Relaxed structures: Ta3WTi2C6

A uniaxial stress strained Ta3WTi2C6 along [11-20]. Positive strain is tensile. The atoms and the rest of the lattice relaxed, so that the only stress is the imposed one.

Ta3WTi2C6 (P-3m1), relaxed in PBEsol (our DFT code):
{"group": "P-3m1", "cell": {"a": 3.099, "c": 15.139}, "sites": [["C", "2c", 0, 0, 0.2483], ["C", "2d", "1/3", "2/3", 0.418], ["C", "2d", "1/3", "2/3", 0.9155], ["Ta", "1a", 0, 0, 0], ["Ta", "2d", "1/3", "2/3", 0.6684], ["Ti", "2d", "1/3", "2/3", 0.166], ["W", "1b", 0, 0, 0.5]]}

Ta3WTi2C6 (P-3m1), relaxed in vdW-DF3-opt1 (Quantum ESPRESSO):
{"group": "P-3m1", "cell": {"a": 3.109, "c": 15.188}, "sites": [["C", "2c", 0, 0, 0.2482], ["C", "2d", "1/3", "2/3", 0.4178], ["C", "2d", "1/3", "2/3", 0.9156], ["Ta", "1a", 0, 0, 0], ["Ta", "2d", "1/3", "2/3", 0.6686], ["Ti", "2d", "1/3", "2/3", 0.1659], ["W", "1b", 0, 0, 0.5]]}

Ta3WTi2C6 (P-3m1), relaxed in r2SCAN+rVV10 (our DFT code):
{"group": "P-3m1", "cell": {"a": 3.111, "c": 15.202}, "sites": [["C", "2c", 0, 0, 0.249], ["C", "2d", "1/3", "2/3", 0.4181], ["C", "2d", "1/3", "2/3", 0.9157], ["Ta", "1a", 0, 0, 0], ["Ta", "2d", "1/3", "2/3", 0.6681], ["Ti", "2d", "1/3", "2/3", 0.1661], ["W", "1b", 0, 0, 0.5]]}

Ta3WTi2C6 (P-3m1), relaxed in HSE06 (our DFT code):
{"group": "P-3m1", "cell": {"a": 3.103, "c": 15.167}, "sites": [["C", "2c", 0, 0, 0.2485], ["C", "2d", "1/3", "2/3", 0.4183], ["C", "2d", "1/3", "2/3", 0.9153], ["Ta", "1a", 0, 0, 0], ["Ta", "2d", "1/3", "2/3", 0.6679], ["Ti", "2d", "1/3", "2/3", 0.166], ["W", "1b", 0, 0, 0.5]]}

Ta3WTi2C6 (P-3m1), -1% uniaxial strain along [11-20], relaxed in r2SCAN (our DFT code):
{"group": "C2/m", "cell": {"a": 5.411, "b": 3.086, "c": 15.266, "beta": 90.1}, "sites": [["C", "4i", 0.0007, 0, 0.249], ["C", "4i", 0.1668, 0.5, 0.9158], ["C", "4i", 0.1671, 0.5, 0.418], ["Ta", "2a", 0, 0, 0], ["Ta", "4i", 0.1662, 0.5, 0.6682], ["Ti", "4i", 0.1669, 0.5, 0.166], ["W", "2c", 0, 0, 0.5]]}

Ta3WTi2C6 (P-3m1), -1% uniaxial strain along [11-20], relaxed in PBEsol (our DFT code):
{"group": "C2/m", "cell": {"a": 5.379, "b": 3.068, "c": 15.179, "beta": 90.14}, "sites": [["C", "4i", 0.0006, 0, 0.2481], ["C", "4i", 0.1668, 0.5, 0.9155], ["C", "4i", 0.1671, 0.5, 0.418], ["Ta", "2a", 0, 0, 0], ["Ta", "4i", 0.1661, 0.5, 0.6685], ["Ti", "4i", 0.167, 0.5, 0.166], ["W", "2c", 0, 0, 0.5]]}

Ta3WTi2C6 (P-3m1), -1% uniaxial strain along [11-20], relaxed in vdW-DF3-opt1 (Quantum ESPRESSO):
{"group": "C2/m", "cell": {"a": 5.396, "b": 3.077, "c": 15.227, "beta": 90.13}, "sites": [["C", "4i", 0.0006, 0, 0.2481], ["C", "4i", 0.1668, 0.5, 0.9156], ["C", "4i", 0.1671, 0.5, 0.4177], ["Ta", "2a", 0, 0, 0], ["Ta", "4i", 0.1661, 0.5, 0.6687], ["Ti", "4i", 0.167, 0.5, 0.1659], ["W", "2c", 0, 0, 0.5]]}

Ta3WTi2C6 (P-3m1), -1% uniaxial strain along [11-20], relaxed in r2SCAN+rVV10 (our DFT code):
{"group": "C2/m", "cell": {"a": 5.401, "b": 3.08, "c": 15.239, "beta": 90.11}, "sites": [["C", "4i", 0.0007, 0, 0.2488], ["C", "4i", 0.1668, 0.5, 0.9157], ["C", "4i", 0.1671, 0.5, 0.418], ["Ta", "2a", 0, 0, 0], ["Ta", "4i", 0.1662, 0.5, 0.6682], ["Ti", "4i", 0.1669, 0.5, 0.1661], ["W", "2c", 0, 0, 0.5]]}

Ta3WTi2C6 (P-3m1), -1% uniaxial strain along [11-20], relaxed in HSE06 (our DFT code):
{"group": "C2/m", "cell": {"a": 5.385, "b": 3.073, "c": 15.206, "beta": 90.09}, "sites": [["C", "4i", 0.0007, 0, 0.2484], ["C", "4i", 0.1668, 0.5, 0.9152], ["C", "4i", 0.167, 0.5, 0.4183], ["Ta", "2a", 0, 0, 0], ["Ta", "4i", 0.1662, 0.5, 0.6679], ["Ti", "4i", 0.1669, 0.5, 0.166], ["W", "2c", 0, 0, 0.5]]}

Ta3WTi2C6 (P-3m1), -0.5% uniaxial strain along [11-20], relaxed in r2SCAN (our DFT code):
{"group": "C2/m", "cell": {"a": 5.405, "b": 3.101, "c": 15.247, "beta": 90.05}, "sites": [["C", "4i", 0.0003, 0, 0.249], ["C", "4i", 0.1667, 0.5, 0.9158], ["C", "4i", 0.1669, 0.5, 0.4181], ["Ta", "2a", 0, 0, 0], ["Ta", "4i", 0.1664, 0.5, 0.6682], ["Ti", "4i", 0.1668, 0.5, 0.166], ["W", "2c", 0, 0, 0.5]]}

Ta3WTi2C6 (P-3m1), -0.5% uniaxial strain along [11-20], relaxed in PBEsol (our DFT code):
{"group": "C2/m", "cell": {"a": 5.373, "b": 3.083, "c": 15.159, "beta": 90.07}, "sites": [["C", "4i", 0.0003, 0, 0.2482], ["C", "4i", 0.1667, 0.5, 0.9155], ["C", "4i", 0.1669, 0.5, 0.418], ["Ta", "2a", 0, 0, 0], ["Ta", "4i", 0.1664, 0.5, 0.6685], ["Ti", "4i", 0.1668, 0.5, 0.166], ["W", "2c", 0, 0, 0.5]]}

Ta3WTi2C6 (P-3m1), -0.5% uniaxial strain along [11-20], relaxed in vdW-DF3-opt1 (Quantum ESPRESSO):
{"group": "C2/m", "cell": {"a": 5.39, "b": 3.093, "c": 15.207, "beta": 90.07}, "sites": [["C", "4i", 0.0003, 0, 0.2481], ["C", "4i", 0.1667, 0.5, 0.9156], ["C", "4i", 0.1669, 0.5, 0.4178], ["Ta", "2a", 0, 0, 0], ["Ta", "4i", 0.1664, 0.5, 0.6686], ["Ti", "4i", 0.1668, 0.5, 0.1659], ["W", "2c", 0, 0, 0.5]]}

Ta3WTi2C6 (P-3m1), -0.5% uniaxial strain along [11-20], relaxed in r2SCAN+rVV10 (our DFT code):
{"group": "C2/m", "cell": {"a": 5.395, "b": 3.096, "c": 15.22, "beta": 90.05}, "sites": [["C", "4i", 0.0003, 0, 0.2489], ["C", "4i", 0.1667, 0.5, 0.9157], ["C", "4i", 0.1669, 0.5, 0.4181], ["Ta", "2a", 0, 0, 0], ["Ta", "4i", 0.1664, 0.5, 0.6681], ["Ti", "4i", 0.1668, 0.5, 0.1661], ["W", "2c", 0, 0, 0.5]]}

Ta3WTi2C6 (P-3m1), -0.5% uniaxial strain along [11-20], relaxed in HSE06 (our DFT code):
{"group": "C2/m", "cell": {"a": 5.38, "b": 3.088, "c": 15.186, "beta": 90.04}, "sites": [["C", "4i", 0.0003, 0, 0.2484], ["C", "4i", 0.1667, 0.5, 0.9153], ["C", "4i", 0.1668, 0.5, 0.4183], ["Ta", "2a", 0, 0, 0], ["Ta", "4i", 0.1665, 0.5, 0.6679], ["Ti", "4i", 0.1668, 0.5, 0.166], ["W", "2c", 0, 0, 0.5]]}

Ta3WTi2C6 (P-3m1), +0.5% uniaxial strain along [11-20], relaxed in r2SCAN (our DFT code):
{"group": "C2/m", "cell": {"a": 5.393, "b": 3.132, "c": 15.209, "beta": 90.05}, "sites": [["C", "4i", 0.0004, 0, 0.2492], ["C", "4i", 0.1664, 0.5, 0.5819], ["C", "4i", 0.1666, 0.5, 0.0842], ["Ta", "2a", 0, 0, 0], ["Ta", "4i", 0.1669, 0.5, 0.332], ["Ti", "4i", 0.1665, 0.5, 0.8339], ["W", "2c", 0, 0, 0.5]]}

Ta3WTi2C6 (P-3m1), +0.5% uniaxial strain along [11-20], relaxed in PBEsol (our DFT code):
{"group": "C2/m", "cell": {"a": 5.361, "b": 3.114, "c": 15.119, "beta": 90.07}, "sites": [["C", "4i", 0.0003, 0, 0.2484], ["C", "4i", 0.1664, 0.5, 0.5819], ["C", "4i", 0.1666, 0.5, 0.0845], ["Ta", "2a", 0, 0, 0], ["Ta", "4i", 0.1669, 0.5, 0.3317], ["Ti", "4i", 0.1665, 0.5, 0.834], ["W", "2c", 0, 0, 0.5]]}

Ta3WTi2C6 (P-3m1), +0.5% uniaxial strain along [11-20], relaxed in vdW-DF3-opt1 (Quantum ESPRESSO):
{"group": "C2/m", "cell": {"a": 5.378, "b": 3.124, "c": 15.168, "beta": 90.06}, "sites": [["C", "4i", 0.0003, 0, 0.2483], ["C", "4i", 0.1664, 0.5, 0.5822], ["C", "4i", 0.1666, 0.5, 0.0844], ["Ta", "2a", 0, 0, 0], ["Ta", "4i", 0.1669, 0.5, 0.3315], ["Ti", "4i", 0.1665, 0.5, 0.8341], ["W", "2c", 0, 0, 0.5]]}

Ta3WTi2C6 (P-3m1), +0.5% uniaxial strain along [11-20], relaxed in r2SCAN+rVV10 (our DFT code):
{"group": "C2/m", "cell": {"a": 5.383, "b": 3.127, "c": 15.182, "beta": 90.05}, "sites": [["C", "4i", 0.0003, 0, 0.2491], ["C", "4i", 0.1664, 0.5, 0.5819], ["C", "4i", 0.1666, 0.5, 0.0842], ["Ta", "2a", 0, 0, 0], ["Ta", "4i", 0.1669, 0.5, 0.332], ["Ti", "4i", 0.1665, 0.5, 0.8339], ["W", "2c", 0, 0, 0.5]]}

Ta3WTi2C6 (P-3m1), +0.5% uniaxial strain along [11-20], relaxed in HSE06 (our DFT code):
{"group": "C2/m", "cell": {"a": 5.37, "b": 3.119, "c": 15.146, "beta": 90.04}, "sites": [["C", "4i", 0.0004, 0, 0.2486], ["C", "4i", 0.1665, 0.5, 0.5816], ["C", "4i", 0.1666, 0.5, 0.0847], ["Ta", "2a", 0, 0, 0], ["Ta", "4i", 0.1669, 0.5, 0.3321], ["Ti", "4i", 0.1665, 0.5, 0.834], ["W", "2c", 0, 0, 0.5]]}

Ta3WTi2C6 (P-3m1), +1% uniaxial strain along [11-20], relaxed in r2SCAN (our DFT code):
{"group": "C2/m", "cell": {"a": 5.387, "b": 3.148, "c": 15.191, "beta": 90.09}, "sites": [["C", "4i", 0.0007, 0, 0.2493], ["C", "4i", 0.1662, 0.5, 0.5818], ["C", "4i", 0.1666, 0.5, 0.0842], ["Ta", "2a", 0, 0, 0], ["Ta", "4i", 0.1672, 0.5, 0.3321], ["Ti", "4i", 0.1664, 0.5, 0.8339], ["W", "2c", 0, 0, 0.5]]}

Ta3WTi2C6 (P-3m1), +1% uniaxial strain along [11-20], relaxed in PBEsol (our DFT code):
{"group": "C2/m", "cell": {"a": 5.355, "b": 3.13, "c": 15.1, "beta": 90.13}, "sites": [["C", "4i", 0.0006, 0, 0.2485], ["C", "4i", 0.1662, 0.5, 0.5819], ["C", "4i", 0.1666, 0.5, 0.0845], ["Ta", "2a", 0, 0, 0], ["Ta", "4i", 0.1672, 0.5, 0.3317], ["Ti", "4i", 0.1664, 0.5, 0.834], ["W", "2c", 0, 0, 0.5]]}

Ta3WTi2C6 (P-3m1), +1% uniaxial strain along [11-20], relaxed in vdW-DF3-opt1 (Quantum ESPRESSO):
{"group": "C2/m", "cell": {"a": 5.372, "b": 3.14, "c": 15.148, "beta": 90.13}, "sites": [["C", "4i", 0.0006, 0, 0.2484], ["C", "4i", 0.1662, 0.5, 0.5821], ["C", "4i", 0.1666, 0.5, 0.0844], ["Ta", "2a", 0, 0, 0], ["Ta", "4i", 0.1672, 0.5, 0.3316], ["Ti", "4i", 0.1664, 0.5, 0.8341], ["W", "2c", 0, 0, 0.5]]}

Ta3WTi2C6 (P-3m1), +1% uniaxial strain along [11-20], relaxed in r2SCAN+rVV10 (our DFT code):
{"group": "C2/m", "cell": {"a": 5.378, "b": 3.142, "c": 15.163, "beta": 90.1}, "sites": [["C", "4i", 0.0007, 0, 0.2492], ["C", "4i", 0.1662, 0.5, 0.5818], ["C", "4i", 0.1666, 0.5, 0.0842], ["Ta", "2a", 0, 0, 0], ["Ta", "4i", 0.1672, 0.5, 0.3321], ["Ti", "4i", 0.1664, 0.5, 0.8339], ["W", "2c", 0, 0, 0.5]]}

Ta3WTi2C6 (P-3m1), +1% uniaxial strain along [11-20], relaxed in HSE06 (our DFT code):
{"group": "C2/m", "cell": {"a": 5.364, "b": 3.135, "c": 15.127, "beta": 90.08}, "sites": [["C", "4i", 0.0007, 0, 0.2487], ["C", "4i", 0.1663, 0.5, 0.5816], ["C", "4i", 0.1666, 0.5, 0.0847], ["Ta", "2a", 0, 0, 0], ["Ta", "4i", 0.1671, 0.5, 0.3322], ["Ti", "4i", 0.1664, 0.5, 0.834], ["W", "2c", 0, 0, 0.5]]}

Ta3WTi2C6 (P-3m1), +1% uniaxial strain along [11-20], other dimensions held, relaxed in r2SCAN (our DFT code):
{"group": "C2/m", "cell": {"a": 5.399, "b": 3.148, "c": 15.229, "beta": 90.0}, "sites": [["C", "4i", 0.0007, 0, 0.2494], ["C", "4i", 0.1662, 0.5, 0.5818], ["C", "4i", 0.1665, 0.5, 0.0841], ["Ta", "2a", 0, 0, 0], ["Ta", "4i", 0.1671, 0.5, 0.3321], ["Ti", "4i", 0.1664, 0.5, 0.8339], ["W", "2c", 0, 0, 0.5]]}

Ta3WTi2C6 (P-3m1), +1% uniaxial strain along [11-20], other dimensions held, relaxed in PBEsol (our DFT code):
{"group": "C2/m", "cell": {"a": 5.367, "b": 3.13, "c": 15.139, "beta": 90.0}, "sites": [["C", "4i", 0.0007, 0, 0.2486], ["C", "4i", 0.1662, 0.5, 0.5819], ["C", "4i", 0.1665, 0.5, 0.0844], ["Ta", "2a", 0, 0, 0], ["Ta", "4i", 0.1672, 0.5, 0.3318], ["Ti", "4i", 0.1664, 0.5, 0.834], ["W", "2c", 0, 0, 0.5]]}

Ta3WTi2C6 (P-3m1), +1% uniaxial strain along [11-20], other dimensions held, relaxed in vdW-DF3-opt1 (Quantum ESPRESSO):
{"group": "C2/m", "cell": {"a": 5.384, "b": 3.14, "c": 15.188, "beta": 90.0}, "sites": [["C", "4i", 0.0007, 0, 0.2485], ["C", "4i", 0.1662, 0.5, 0.5821], ["C", "4i", 0.1665, 0.5, 0.0844], ["Ta", "2a", 0, 0, 0], ["Ta", "4i", 0.1671, 0.5, 0.3316], ["Ti", "4i", 0.1664, 0.5, 0.834], ["W", "2c", 0, 0, 0.5]]}

Ta3WTi2C6 (P-3m1), +1% uniaxial strain along [11-20], other dimensions held, relaxed in r2SCAN+rVV10 (our DFT code):
{"group": "C2/m", "cell": {"a": 5.389, "b": 3.142, "c": 15.202, "beta": 90.0}, "sites": [["C", "4i", 0.0007, 0, 0.2493], ["C", "4i", 0.1662, 0.5, 0.5818], ["C", "4i", 0.1665, 0.5, 0.0842], ["Ta", "2a", 0, 0, 0], ["Ta", "4i", 0.1671, 0.5, 0.3321], ["Ti", "4i", 0.1664, 0.5, 0.8339], ["W", "2c", 0, 0, 0.5]]}

Ta3WTi2C6 (P-3m1), +1% uniaxial strain along [11-20], other dimensions held, relaxed in HSE06 (our DFT code):
{"group": "C2/m", "cell": {"a": 5.376, "b": 3.135, "c": 15.164, "beta": 90.0}, "sites": [["C", "4i", 0.0007, 0, 0.2488], ["C", "4i", 0.1664, 0.5, 0.5816], ["C", "4i", 0.1665, 0.5, 0.0846], ["Ta", "2a", 0, 0, 0], ["Ta", "4i", 0.1671, 0.5, 0.3322], ["Ti", "4i", 0.1664, 0.5, 0.834], ["W", "2c", 0, 0, 0.5]]}
